Relaxed structures: Ti2RuSi2

A uniaxial stress strained Ti2RuSi2 along [100]. Positive strain is tensile. Indices refer to the conventional cell of the ordered crystal (P4/mbm). The atoms and the rest of the lattice relaxed, so that the only stress is the imposed one.

Ti2RuSi2 (P4/mbm), relaxed in PBEsol (VASP):
{"group": "P4/mbm", "cell": {"a": 6.149, "c": 3.778}, "sites": [["Ru", "2b", 0, 0, 0.5], ["Si", "4h", 0.1367, 0.3633, 0.5], ["Ti", "4g", 0.168, 0.668, 0]]}

Ti2RuSi2 (P4/mbm), -0.8% uniaxial strain along [100], relaxed in r2SCAN (VASP):
{"group": "Pbam", "cell": {"a": 6.106, "b": 6.173, "c": 3.847}, "sites": [["Ru", "2b", 0, 0, 0.5], ["Si", "4h", 0.1358, 0.3624, 0.5], ["Ti", "4g", 0.1714, 0.6661, 0]]}

Ti2RuSi2 (P4/mbm), -0.8% uniaxial strain along [100], relaxed in PBEsol (VASP):
{"group": "Pbam", "cell": {"a": 6.099, "b": 6.164, "c": 3.79}, "sites": [["Ru", "2b", 0, 0, 0.5], ["Si", "4h", 0.1359, 0.3624, 0.5], ["Ti", "4g", 0.1705, 0.6658, 0]]}

Ti2RuSi2 (P4/mbm), -1.6% uniaxial strain along [100], relaxed in r2SCAN (VASP):
{"group": "Pbam", "cell": {"a": 6.057, "b": 6.192, "c": 3.857}, "sites": [["Ru", "2b", 0, 0, 0.5], ["Si", "4h", 0.1348, 0.3614, 0.5], ["Ti", "4g", 0.1746, 0.6632, 0]]}

Ti2RuSi2 (P4/mbm), -1.6% uniaxial strain along [100], relaxed in PBEsol (VASP):
{"group": "Pbam", "cell": {"a": 6.05, "b": 6.18, "c": 3.802}, "sites": [["Ru", "2b", 0, 0, 0.5], ["Si", "4h", 0.135, 0.3615, 0.5], ["Ti", "4g", 0.1731, 0.6635, 0]]}

Ti2RuSi2 (P4/mbm), -2.4% uniaxial strain along [100], relaxed in r2SCAN (VASP):
{"group": "Pbam", "cell": {"a": 6.008, "b": 6.213, "c": 3.869}, "sites": [["Ru", "2b", 0, 0, 0.5], ["Si", "4h", 0.1337, 0.3604, 0.5], ["Ti", "4g", 0.1781, 0.66, 0]]}

Ti2RuSi2 (P4/mbm), -2.4% uniaxial strain along [100], relaxed in PBEsol (VASP):
{"group": "Pbam", "cell": {"a": 6.001, "b": 6.197, "c": 3.815}, "sites": [["Ru", "2b", 0, 0, 0.5], ["Si", "4h", 0.134, 0.3605, 0.5], ["Ti", "4g", 0.176, 0.6609, 0]]}

Ti2RuSi2 (P4/mbm), -2.4% uniaxial strain along [100], other dimensions held, relaxed in r2SCAN (VASP):
{"group": "Pbam", "cell": {"a": 6.008, "b": 6.156, "c": 3.837}, "sites": [["Ru", "2b", 0, 0, 0.5], ["Si", "4h", 0.1344, 0.3614, 0.5], ["Ti", "4g", 0.1752, 0.6629, 0]]}

Ti2RuSi2 (P4/mbm), -2.4% uniaxial strain along [100], other dimensions held, relaxed in PBEsol (VASP):
{"group": "Pbam", "cell": {"a": 6.001, "b": 6.149, "c": 3.778}, "sites": [["Ru", "2b", 0, 0, 0.5], ["Si", "4h", 0.1345, 0.3615, 0.5], ["Ti", "4g", 0.1738, 0.663, 0]]}
